Relaxed structures: Zr2CO

In Zr2CO, every Zr atom was replaced by Ti, V, Hf or Ta. Each began in the structure of Zr2CO, and the atoms and the lattice relaxed within its symmetry.

Zr2CO (P4/mmm), relaxed in rev-vdW-DF2 (VASP):
{"group": "P4/mmm", "cell": {"a": 3.278, "c": 4.624}, "sites": [["C", "1b", 0, 0, 0.5], ["O", "1c", 0.5, 0.5, 0], ["Zr", "1a", 0, 0, 0], ["Zr", "1d", 0.5, 0.5, 0.5]]}

Zr2CO (P4/mmm), relaxed in r2SCAN-L (VASP):
{"group": "P4/mmm", "cell": {"a": 3.29, "c": 4.636}, "sites": [["C", "1b", 0, 0, 0.5], ["O", "1c", 0.5, 0.5, 0], ["Zr", "1a", 0, 0, 0], ["Zr", "1d", 0.5, 0.5, 0.5]]}

Zr2CO (P4/mmm), relaxed in r2SCAN+rVV10 (VASP):
{"group": "P4/mmm", "cell": {"a": 3.28, "c": 4.623}, "sites": [["C", "1b", 0, 0, 0.5], ["O", "1c", 0.5, 0.5, 0], ["Zr", "1a", 0, 0, 0], ["Zr", "1d", 0.5, 0.5, 0.5]]}

Ti2CO (P4/mmm), relaxed in r2SCAN-L (VASP):
{"group": "P4/mmm", "cell": {"a": 3.037, "c": 4.294}, "sites": [["C", "1b", 0, 0, 0.5], ["O", "1c", 0.5, 0.5, 0], ["Ti", "1a", 0, 0, 0], ["Ti", "1d", 0.5, 0.5, 0.5]]}

Ti2CO (P4/mmm), relaxed in r2SCAN+rVV10 (VASP):
{"group": "P4/mmm", "cell": {"a": 3.031, "c": 4.285}, "sites": [["C", "1b", 0, 0, 0.5], ["O", "1c", 0.5, 0.5, 0], ["Ti", "1a", 0, 0, 0], ["Ti", "1d", 0.5, 0.5, 0.5]]}

Ti2CO (P4/mmm), relaxed in HSE06 (our DFT code):
{"group": "P4/mmm", "cell": {"a": 3.014, "c": 4.259}, "sites": [["C", "1b", 0, 0, 0.5], ["O", "1c", 0.5, 0.5, 0], ["Ti", "1a", 0, 0, 0], ["Ti", "1d", 0.5, 0.5, 0.5]]}

V2CO (P4/mmm), spin-polarized, not the ground state, relaxed in r2SCAN (our DFT code) (doubtful):
{"group": "P4/mmm", "cell": {"a": 2.97, "c": 4.274}, "sites": [["C", "1b", 0, 0, 0.5], ["O", "1c", 0.5, 0.5, 0], ["V", "1a", 0, 0, 0], ["V", "1d", 0.5, 0.5, 0.5]]}

V2CO (P4/mmm), spin-polarized, not the ground state, relaxed in PBEsol (our DFT code):
{"group": "P4/mmm", "cell": {"a": 2.91, "c": 4.139}, "sites": [["C", "1b", 0, 0, 0.5], ["O", "1c", 0.5, 0.5, 0], ["V", "1a", 0, 0, 0], ["V", "1d", 0.5, 0.5, 0.5]]}

V2CO (P4/mmm), spin-polarized, not the ground state, relaxed in r2SCAN-L (VASP) (doubtful):
{"group": "P4/mmm", "cell": {"a": 2.968, "c": 4.259}, "sites": [["C", "1b", 0, 0, 0.5], ["O", "1c", 0.5, 0.5, 0], ["V", "1a", 0, 0, 0], ["V", "1d", 0.5, 0.5, 0.5]]}

V2CO (P4/mmm), spin-polarized, not the ground state, relaxed in r2SCAN+rVV10 (VASP) (doubtful):
{"group": "P4/mmm", "cell": {"a": 2.969, "c": 4.275}, "sites": [["C", "1b", 0, 0, 0.5], ["O", "1c", 0.5, 0.5, 0], ["V", "1a", 0, 0, 0], ["V", "1d", 0.5, 0.5, 0.5]]}

Hf2CO (P4/mmm), relaxed in PBEsol (our DFT code):
{"group": "P4/mmm", "cell": {"a": 3.223, "c": 4.546}, "sites": [["C", "1b", 0, 0, 0.5], ["Hf", "1a", 0, 0, 0], ["Hf", "1d", 0.5, 0.5, 0.5], ["O", "1c", 0.5, 0.5, 0]]}

Hf2CO (P4/mmm), relaxed in r2SCAN-L (VASP):
{"group": "P4/mmm", "cell": {"a": 3.241, "c": 4.565}, "sites": [["C", "1b", 0, 0, 0.5], ["Hf", "1a", 0, 0, 0], ["Hf", "1d", 0.5, 0.5, 0.5], ["O", "1c", 0.5, 0.5, 0]]}

Hf2CO (P4/mmm), relaxed in r2SCAN+rVV10 (VASP):
{"group": "P4/mmm", "cell": {"a": 3.228, "c": 4.547}, "sites": [["C", "1b", 0, 0, 0.5], ["Hf", "1a", 0, 0, 0], ["Hf", "1d", 0.5, 0.5, 0.5], ["O", "1c", 0.5, 0.5, 0]]}

Hf2CO (P4/mmm), relaxed in HSE06 (our DFT code):
{"group": "P4/mmm", "cell": {"a": 3.243, "c": 4.561}, "sites": [["C", "1b", 0, 0, 0.5], ["Hf", "1a", 0, 0, 0], ["Hf", "1d", 0.5, 0.5, 0.5], ["O", "1c", 0.5, 0.5, 0]]}

Ta2CO (P4/mmm), unstable to distortion according to a learned potential, relaxed in rev-vdW-DF2 (VASP):
{"group": "P4/mmm", "cell": {"a": 3.163, "c": 4.435}, "sites": [["C", "1b", 0, 0, 0.5], ["O", "1c", 0.5, 0.5, 0], ["Ta", "1a", 0, 0, 0], ["Ta", "1d", 0.5, 0.5, 0.5]]}

Ta2CO (P4/mmm), unstable to distortion according to a learned potential, relaxed in r2SCAN-L (VASP):
{"group": "P4/mmm", "cell": {"a": 3.169, "c": 4.446}, "sites": [["C", "1b", 0, 0, 0.5], ["O", "1c", 0.5, 0.5, 0], ["Ta", "1a", 0, 0, 0], ["Ta", "1d", 0.5, 0.5, 0.5]]}

Ta2CO (P4/mmm), unstable to distortion according to a learned potential, relaxed in r2SCAN+rVV10 (VASP):
{"group": "P4/mmm", "cell": {"a": 3.154, "c": 4.428}, "sites": [["C", "1b", 0, 0, 0.5], ["O", "1c", 0.5, 0.5, 0], ["Ta", "1a", 0, 0, 0], ["Ta", "1d", 0.5, 0.5, 0.5]]}

Ta2CO (P4/mmm), unstable to distortion according to a learned potential, relaxed in HSE06 (our DFT code):
{"group": "P4/mmm", "cell": {"a": 3.141, "c": 4.414}, "sites": [["C", "1b", 0, 0, 0.5], ["O", "1c", 0.5, 0.5, 0], ["Ta", "1a", 0, 0, 0], ["Ta", "1d", 0.5, 0.5, 0.5]]}

Ta2CO (P4/mmm), held on the lattice of Zr2CO, relaxed in r2SCAN (our DFT code):
{"group": "P4/mmm", "cell": {"a": 3.286, "c": 4.63}, "sites": [["C", "1b", 0, 0, 0.5], ["O", "1c", 0.5, 0.5, 0], ["Ta", "1a", 0, 0, 0], ["Ta", "1d", 0.5, 0.5, 0.5]]}

Ta2CO (P4/mmm), held on the lattice of Zr2CO, relaxed in PBEsol (our DFT code):
{"group": "P4/mmm", "cell": {"a": 3.258, "c": 4.595}, "sites": [["C", "1b", 0, 0, 0.5], ["O", "1c", 0.5, 0.5, 0], ["Ta", "1a", 0, 0, 0], ["Ta", "1d", 0.5, 0.5, 0.5]]}

Ta2CO (P4/mmm), held on the lattice of Zr2CO, relaxed in r2SCAN-L (VASP):
{"group": "P4/mmm", "cell": {"a": 3.29, "c": 4.636}, "sites": [["C", "1b", 0, 0, 0.5], ["O", "1c", 0.5, 0.5, 0], ["Ta", "1a", 0, 0, 0], ["Ta", "1d", 0.5, 0.5, 0.5]]}

Ta2CO (P4/mmm), held on the lattice of Zr2CO, relaxed in r2SCAN+rVV10 (VASP):
{"group": "P4/mmm", "cell": {"a": 3.28, "c": 4.623}, "sites": [["C", "1b", 0, 0, 0.5], ["O", "1c", 0.5, 0.5, 0], ["Ta", "1a", 0, 0, 0], ["Ta", "1d", 0.5, 0.5, 0.5]]}

Ta2CO (P4/mmm), held on the lattice of Zr2CO, relaxed in HSE06 (our DFT code):
{"group": "P4/mmm", "cell": {"a": 3.271, "c": 4.602}, "sites": [["C", "1b", 0, 0, 0.5], ["O", "1c", 0.5, 0.5, 0], ["Ta", "1a", 0, 0, 0], ["Ta", "1d", 0.5, 0.5, 0.5]]}
